Relaxed structures: Mg2SnGeO6

In Mg2SnGeO6, a fraction x of the Mg atoms was replaced by Cd. Every composition used one cell of 10 atoms with 2 of these sites, and the atoms and the lattice relaxed.

Mg2SnGeO6 (R3), relaxed in PBEsol (VASP):
{"group": "R3", "cell": {"a": 5.132, "c": 13.64}, "sites": [["Ge", "3a", 0, 0, 0.5003], ["Mg", "3a", 0, 0, 0.2904], ["Mg", "3a", 0, 0, 0.7933], ["O", "9b", 0.0373, 0.3407, 0.5654], ["O", "9b", 0.0482, 0.6743, 0.0709], ["Sn", "3a", 0, 0, 0.0042]]}

MgCdSnGeO6 (R3), relaxed in PBEsol (VASP):
{"group": "R3", "cell": {"a": 5.257, "c": 13.797}, "sites": [["Cd", "3a", 0, 0, 0.7303], ["Ge", "3a", 0, 0, 0.5032], ["Mg", "3a", 0, 0, 0.2064], ["O", "9b", 0.0075, 0.4063, 0.7668], ["O", "9b", 0.0205, 0.7149, 0.5895], ["Sn", "3a", 0, 0, 0.9941]]}

Cd2SnGeO6 (R3), relaxed in PBEsol (VASP):
{"group": "R3", "cell": {"a": 5.419, "c": 13.455}, "sites": [["Cd", "3a", 0, 0, 0.237], ["Cd", "3a", 0, 0, 0.7359], ["Ge", "3a", 0, 0, 0.4994], ["O", "9b", 0.0237, 0.6108, 0.2527], ["O", "9b", 0.0731, 0.3421, 0.0911], ["Sn", "3a", 0, 0, 0.9988]]}
